Crystal record: TaCrN2 (P-6)

This crystal was modelled from TaVN2 (P-6; itself made from TaN by substitution) by replacing V by Cr.

We optimised the atoms and lattice with plane-wave PBE in GPAW, keeping the symmetry. We then ran LAK (VASP) on the result. For comparison we relaxed it with the machine-learned potential MACE-MPA-0.

Computing times, on virtual CPUs of a shared server
Method | k-points | One run
PBE (GPAW) | 8×8×6 | 6.7 min on 8 CPUs
LAK (VASP) | 8×8×6 | not given
MACE-MPA-0 | n/a | under 1 s on 1 CPU
One run is the wall time to compute the 12-atom cell from scratch, at fixed geometry with those k-points, plus any analysis of its bands, orbitals and charges, which differs between methods.

The density of states is a broadened average over interpolated bands, and can be 20% or more from the value at the Fermi level itself. Bulk TaCrN2 was computed with parallel spins. At its relaxed geometry under PBE, one antiparallel start ends within 15 meV per magnetic atom, so the true order is left open.

data_TaCrN2
_symmetry_space_group_name_H-M 'P-6'
_symmetry_Int_Tables_number 174
_cell_length_a 5.067
_cell_length_b 5.067
_cell_length_c 5.57
_cell_angle_alpha 90
_cell_angle_beta 90
_cell_angle_gamma 120
loop_
_atom_site_label
_atom_site_fract_x
_atom_site_fract_y
_atom_site_fract_z
N1 0.0052 0.4018 0.2433
Cr1 0.3333 0.6667 0
Cr2 0.6667 0.3333 0
Cr3 0.3333 0.6667 0.5
Ta1 0 0 0.25
Ta2 0.6667 0.3333 0.5

Formation energy (eV/atom): PBE gives −0.593, MACE-MPA-0 gives −0.549
Spin moment per atom (μB): PBE gives 0.29, LAK gives 0.40
Volume per atom (Å³): PBE gives 10.32, MACE-MPA-0 gives 9.95
Bulk modulus (GPa): MACE-MPA-0 gives 243
Density of states within 0.4 eV of E_F (states/eV per atom): PBE gives 0.50, LAK gives 0.37

It has no band gap in PBE, and the states at the Fermi level are mainly Cr d. Local-orbital PW91 in the program SIESTA disagrees on the formation energy, giving −0.905 eV/atom.

At 0 K, MACE-MPA-0 finds it unstable, with imaginary vibration in a supercell of 48 atoms (down to 64i cm⁻¹).